Relaxed structures: Al5PAs3Sb

One point defect at a time was put into Al5PAs3Sb: Al vacancy (next to 1 As, 1 P and 2 Sb); Al vacancy (next to 1 As, 2 P and 1 Sb); Al interstitial. The perfect cell has 30 atoms. Its lattice was held, and the atoms relaxed.

Al5PAs3Sb (P1), relaxed in r2SCAN (VASP):
30
Lattice="-1.5603 -4.053 5.5135 -1.5603 8.106 5.5135 -8.9779 2.0265 -5.5153" pbc="T T T"
P -7.492 2.027 -3.601
Al -7.915 4.053 -2.357
Sb -6.267 0 -0.292
Sb -6.267 4.053 -0.292
Al -10.472 2.026 -0.005
Al -10.472 6.079 -0.005
As -2.253 0 0.85
Al -6.755 -2.026 1.272
Al -6.755 2.027 1.272
Al -6.755 6.08 1.272
P -9.053 2.027 1.913
P -9.053 6.08 1.913
Al -2.726 2.026 2.183
As -5.033 -2.027 3.047
As -5.033 2.026 3.047
As -5.033 6.079 3.047
Al -9.475 4.053 3.156
Al -9.475 8.106 3.156
As -1.199 -2.026 4.121
As -1.199 2.027 4.121
As -1.199 6.08 4.121
Al -5.31 0 4.422
Al -5.31 4.053 4.422
Al -5.31 8.106 4.422
Sb -7.827 4.053 5.221
Al -12.032 6.079 5.509
As -3.813 0 6.364
As -3.813 4.053 6.364
Al -4.286 2.026 7.697
Al -4.286 6.079 7.697

Al5PAs3Sb (P1), relaxed in PBEsol (VASP):
30
Lattice="-1.5595 -4.0533 5.5108 -1.5595 8.1066 5.5108 -8.976 2.0267 -5.5134" pbc="T T T"
P -7.491 2.027 -3.597
Al -7.913 4.054 -2.36
Sb -6.266 0.001 -0.296
Sb -6.266 4.054 -0.296
Al -10.462 2.027 -0.005
Al -10.462 6.08 -0.005
As -2.246 -0.001 0.852
Al -6.757 -2.026 1.27
Al -6.757 2.027 1.27
Al -6.757 6.08 1.27
P -9.05 2.027 1.914
P -9.05 6.081 1.914
Al -2.728 2.026 2.181
As -5.036 -2.027 3.044
As -5.036 2.027 3.044
As -5.036 6.08 3.044
Al -9.473 4.054 3.151
Al -9.473 8.107 3.151
As -1.2 -2.026 4.119
As -1.2 2.027 4.119
As -1.2 6.08 4.119
Al -5.307 0 4.423
Al -5.307 4.053 4.423
Al -5.307 8.106 4.423
Sb -7.825 4.054 5.215
Al -12.022 6.08 5.506
As -3.805 -0.001 6.363
As -3.805 4.053 6.363
Al -4.288 2.026 7.692
Al -4.288 6.079 7.692

A neutral Al vacancy (next to 1 As, 1 P and 2 Sb) in Al5PAs3Sb (P1), 30-atom cell, relaxed in r2SCAN (VASP):
29
Lattice="-1.5603 -4.053 5.5135 -1.5603 8.106 5.5135 -8.9779 2.0265 -5.5153" pbc="T T T"
Al -8.909 2.006 -5.44
P -7.463 1.991 -3.585
Al -7.925 3.966 -2.363
As -10.156 -0.027 -1.336
Sb -6.277 4.02 -0.267
Sb -6.277 -0.457 -0.222
Al -10.472 6.115 -0.07
Al -10.471 2.014 0.029
As -2.295 -0.018 0.877
Al -6.743 6.251 1.237
Al -6.768 1.851 1.31
P -9.044 6.127 1.837
P -9.045 1.999 1.969
Al -2.756 -2.035 2.248
Al -2.741 2.016 2.211
As -5.091 -2.047 2.985
As -4.986 6.127 2.965
As -5.071 2.007 3.093
Al -9.425 4.123 3.13
Al -9.471 8.113 3.132
As -1.208 2.013 4.143
Al -5.304 -0.078 4.417
Al -5.329 4.134 4.375
Al -5.312 8.111 4.386
Sb -7.829 4.518 5.257
As -3.808 4.104 6.316
As -3.819 -0.017 6.379
Al -4.238 2.063 7.636
As -2.732 2.07 9.592

A neutral Al vacancy (next to 1 As, 1 P and 2 Sb) in Al5PAs3Sb (P1), 30-atom cell, relaxed in PBEsol (VASP):
29
Lattice="-1.5595 -4.0533 5.5108 -1.5595 8.1066 5.5108 -8.976 2.0267 -5.5134" pbc="T T T"
Al -8.89 2.005 -5.426
P -7.371 1.99 -3.613
Al -7.91 3.952 -2.378
As -10.152 -0.027 -1.339
Sb -6.274 4.022 -0.27
Sb -6.283 -0.459 -0.2
Al -10.459 6.112 -0.066
Al -10.46 2.013 0.034
As -2.292 -0.016 0.873
Al -6.744 6.249 1.237
Al -6.768 1.853 1.302
P -9.04 6.126 1.852
P -9.041 2 1.978
Al -2.778 -2.034 2.25
Al -2.746 2.015 2.213
As -5.158 -2.045 2.901
As -4.994 6.129 2.974
As -5.079 2.009 3.096
Al -9.412 4.12 3.147
Al -9.456 8.13 3.129
As -1.197 2.007 4.138
Al -5.303 -0.094 4.398
Al -5.347 4.134 4.389
Al -5.325 8.133 4.377
Sb -7.842 4.533 5.297
As -3.802 4.106 6.318
As -3.818 -0.024 6.369
Al -4.243 2.059 7.629
As -2.732 2.069 9.589

A neutral Al vacancy (next to 1 As, 2 P and 1 Sb) in Al5PAs3Sb (P1), 30-atom cell, relaxed in r2SCAN (VASP):
29
Lattice="-1.5603 -4.053 5.5135 -1.5603 8.106 5.5135 -8.9779 2.0265 -5.5153" pbc="T T T"
P -7.453 1.984 -3.51
As -10.142 -0.015 -1.323
As -9.949 4.042 -1.277
Sb -6.76 4.096 -0.778
Sb -6.256 -0.011 -0.238
Al -10.442 6.084 0.022
Al -10.399 -2.044 0.084
Al -10.429 2.012 0.085
As -2.214 -0.02 0.874
Al -6.821 2.151 1.198
Al -6.806 6.007 1.206
Al -6.792 -2.062 1.343
P -9.046 6.093 1.945
P -9.01 2.038 2.013
Al -2.68 -2.021 2.246
Al -2.564 2.03 2.214
As -4.992 2.08 2.977
As -5.054 6.057 2.996
As -5.028 -2.057 3.064
Al -9.47 4.057 3.14
Al -9.442 8.115 3.183
As -1.191 6.081 4.132
Al -5.455 0.026 4.302
Al -5.286 4.063 4.424
Al -5.309 8.08 4.451
Sb -7.811 4.033 5.208
As -3.9 0.019 6.297
As -3.804 4.063 6.378
Al -4.28 2.027 7.701

A neutral Al vacancy (next to 1 As, 2 P and 1 Sb) in Al5PAs3Sb (P1), 30-atom cell, relaxed in PBEsol (VASP):
29
Lattice="-1.5595 -4.0533 5.5108 -1.5595 8.1066 5.5108 -8.976 2.0267 -5.5134" pbc="T T T"
P -7.459 2.044 -3.448
As -10.128 -0.017 -1.314
As -9.933 4.035 -1.291
Sb -6.818 4.092 -0.921
Sb -6.256 0.002 -0.227
Al -10.432 6.072 0.018
Al -10.38 -2.038 0.108
Al -10.423 2.014 0.092
As -2.207 -0.021 0.875
Al -6.822 2.204 1.176
Al -6.794 5.943 1.173
Al -6.803 -2.068 1.351
P -9.029 6.087 1.938
P -9.002 2.002 2.044
Al -2.567 2.029 2.219
Al -2.674 -2.02 2.254
As -4.997 2.091 2.965
As -5.062 6.053 2.988
As -5.029 -2.053 3.066
Al -9.463 4.053 3.136
Al -9.425 8.118 3.175
As -1.183 6.087 4.148
Al -5.476 0.036 4.305
Al -5.283 4.064 4.432
Al -5.309 8.076 4.449
Sb -7.813 4.02 5.213
As -3.897 0.022 6.293
As -3.795 4.062 6.386
Al -4.276 2.025 7.71

A neutral Al interstitial in Al5PAs3Sb (P1), 30-atom cell, relaxed in r2SCAN (VASP):
31
Lattice="-1.5603 -4.053 5.5135 -1.5603 8.106 5.5135 -8.9779 2.0265 -5.5153" pbc="T T T"
P -7.49 2.034 -3.588
Al -7.934 4.058 -2.391
As -10.141 8.103 -1.322
Al -3.743 0.03 -1.08
Sb -6.263 -0.004 -0.318
Sb -6.307 4.01 -0.291
Al -10.457 -2.01 0.015
Al -10.445 2.02 -0.002
Al -10.48 6.057 -0.016
As -2.239 -0.004 0.84
Al -6.764 -1.989 1.304
Al -6.754 1.976 1.309
Al -6.952 6.099 1.324
P -9.045 2.015 1.913
P -9.181 6.073 1.959
Al -2.682 2.007 2.179
As -4.996 -2.068 3
As -5.005 2.019 3.032
As -5.019 6.146 3.001
Al -9.514 4.007 3.123
Al -9.495 8.133 3.155
As -1.198 -2.024 4.132
As -1.189 2.015 4.128
Al -5.266 -0.086 4.382
Al -5.269 4.125 4.351
Sb -7.861 4.105 5.194
Al -6.033 2.03 5.833
As -3.801 4.078 6.346
As -3.779 -0.021 6.374
Al -4.159 2.037 7.737
Al -4.243 6.088 7.688

A neutral Al interstitial in Al5PAs3Sb (P1), 30-atom cell, relaxed in PBEsol (VASP):
31
Lattice="-1.5595 -4.0533 5.5108 -1.5595 8.1066 5.5108 -8.976 2.0267 -5.5134" pbc="T T T"
P -7.488 2.036 -3.576
Al -7.925 4.058 -2.379
As -10.107 8.099 -1.27
Al -3.742 0.028 -1.075
Sb -6.264 0.003 -0.323
Sb -6.299 4.017 -0.283
Al -10.452 -1.999 0.03
Al -10.465 2.023 0
Al -10.477 6.033 -0.002
As -2.24 0.001 0.848
Al -6.773 -1.992 1.285
Al -6.765 1.977 1.314
Al -6.947 6.108 1.301
P -9.058 2.008 1.907
P -9.184 6.071 1.97
Al -2.705 2.016 2.185
As -4.995 -2.094 2.969
As -5.001 6.18 2.958
As -5.025 2.015 3.056
Al -9.501 4 3.118
Al -9.499 8.133 3.152
As -1.21 -2.023 4.131
As -1.192 2.009 4.121
Al -5.27 4.174 4.311
Al -5.283 -0.129 4.36
Sb -7.841 4.102 5.177
Al -5.952 2.04 5.808
As -3.817 4.052 6.33
As -3.811 0.002 6.373
Al -4.238 6.074 7.672
Al -4.12 2.043 7.793
